Relaxed structures: Nb2VCr

In Nb2VCr, a fraction x of the V atoms was replaced by Zr. Every composition used one cell of 12 atoms with 3 of these sites, and the atoms and the lattice relaxed.

Nb2VCr (Cmmm), relaxed in PBEsol:
{"group": "Cmmm", "cell": {"a": 4.341, "b": 4.387, "c": 6.22}, "sites": [["Cr", "2c", 0, 0.5, 0.5], ["Nb", "4k", 0, 0, 0.2562], ["V", "2b", 0, 0.5, 0]]}

Nb2VCr (Cmmm), relaxed in r2SCAN:
{"group": "Cmmm", "cell": {"a": 4.389, "b": 4.402, "c": 6.291}, "sites": [["Cr", "2c", 0, 0.5, 0.5], ["Nb", "4k", 0, 0, 0.2574], ["V", "2b", 0, 0.5, 0]]}

Nb2VCr (Cmmm), relaxed in HSE06:
{"group": "Cmmm", "cell": {"a": 4.348, "b": 4.366, "c": 6.328}, "sites": [["Cr", "2c", 0, 0.5, 0.5], ["Nb", "4k", 0, 0, 0.2602], ["V", "2b", 0, 0.5, 0]]}

Nb6ZrV2Cr3 (Cmmm), relaxed in r2SCAN:
{"group": "Cmmm", "cell": {"a": 4.368, "b": 13.475, "c": 6.495}, "sites": [["Cr", "2c", 0, 0.5, 0.5], ["Cr", "4j", 0, 0.168, 0.5], ["Nb", "4k", 0, 0, 0.2737], ["Nb", "8n", 0, 0.3292, 0.2638], ["V", "4i", 0, 0.1697, 0], ["Zr", "2b", 0, 0.5, 0]]}

Nb6ZrV2Cr3 (Cmmm), relaxed in HSE06:
{"group": "Cmmm", "cell": {"a": 4.299, "b": 13.406, "c": 6.601}, "sites": [["Cr", "2c", 0, 0.5, 0.5], ["Cr", "4j", 0, 0.168, 0.5], ["Nb", "4k", 0, 0, 0.2803], ["Nb", "8n", 0, 0.3291, 0.2684], ["V", "4i", 0, 0.1697, 0], ["Zr", "2b", 0, 0.5, 0]]}

Nb6Zr2VCr3 (Cmmm), relaxed in r2SCAN:
{"group": "Cmmm", "cell": {"a": 4.37, "b": 13.487, "c": 6.816}, "sites": [["Cr", "2d", 0, 0, 0.5], ["Cr", "4j", 0, 0.3351, 0.5], ["Nb", "4l", 0, 0.5, 0.2738], ["Nb", "8n", 0, 0.1615, 0.2828], ["V", "2a", 0, 0, 0], ["Zr", "4i", 0, 0.3372, 0]]}

Nb6Zr2VCr3 (Cmmm), relaxed in HSE06:
{"group": "Cmmm", "cell": {"a": 4.335, "b": 13.386, "c": 6.895}, "sites": [["Cr", "2d", 0, 0, 0.5], ["Cr", "4j", 0, 0.3351, 0.5], ["Nb", "4l", 0, 0.5, 0.2786], ["Nb", "8n", 0, 0.1612, 0.2874], ["V", "2a", 0, 0, 0], ["Zr", "4i", 0, 0.3377, 0]]}

Nb2ZrCr (Cmmm), relaxed in PBEsol:
{"group": "Cmmm", "cell": {"a": 4.377, "b": 4.438, "c": 6.981}, "sites": [["Cr", "2c", 0, 0.5, 0.5], ["Nb", "4k", 0, 0, 0.2879], ["Zr", "2b", 0, 0.5, 0]]}

Nb2ZrCr (Cmmm), relaxed in r2SCAN:
{"group": "Cmmm", "cell": {"a": 4.405, "b": 4.435, "c": 7.198}, "sites": [["Cr", "2c", 0, 0.5, 0.5], ["Nb", "4k", 0, 0, 0.2935], ["Zr", "2b", 0, 0.5, 0]]}

Nb2ZrCr (Cmmm), relaxed in HSE06:
{"group": "Cmmm", "cell": {"a": 4.394, "b": 4.408, "c": 7.232}, "sites": [["Cr", "2c", 0, 0.5, 0.5], ["Nb", "4k", 0, 0, 0.2968], ["Zr", "2b", 0, 0.5, 0]]}
